Relaxed structures: Ti2CN

The amount of O in Ti2CN was varied, by putting it in place of one N atom in cells of 32 and 16 atoms. In each cell the atoms and the lattice relaxed.

O substituting for N in Ti2CN (Imm2), 12.5% O, relaxed in PBE (VASP):
{"group": "Fmm2", "cell": {"a": 10.849, "b": 11.855, "c": 10.28}, "sites": [["C", "8b", 0.25, 0.25, 0.4126], ["C", "8c", 0, 0.1243, 0.664], ["C", "8c", 0, 0.1254, 0.1625], ["C", "8d", 0.2465, 0, 0.9153], ["N", "4a", 0, 0, 0.4193], ["N", "8c", 0, 0.2491, 0.9197], ["N", "16e", 0.25, 0.1245, 0.1708], ["O", "4a", 0, 0, 0.9197], ["Ti", "8d", 0.1228, 0, 0.5829], ["Ti", "8d", 0.1285, 0, 0.0868], ["Ti", "16e", 0.1241, 0.2499, 0.0829], ["Ti", "16e", 0.1242, 0.1245, 0.3328], ["Ti", "16e", 0.1284, 0.1272, 0.8319]]}

O substituting for N in Ti2CN (Imm2), 25% O, relaxed in PBE (VASP):
{"group": "Fmm2", "cell": {"a": 5.922, "b": 10.868, "c": 10.274}, "sites": [["C", "8c", 0, 0.2466, 0.9139], ["C", "8d", 0.2492, 0, 0.6625], ["N", "4a", 0, 0, 0.4201], ["N", "8b", 0.25, 0.25, 0.1714], ["O", "4a", 0, 0, 0.9192], ["Ti", "8c", 0, 0.1221, 0.5823], ["Ti", "8c", 0, 0.1282, 0.0872], ["Ti", "16e", 0.2449, 0.1272, 0.3316]]}
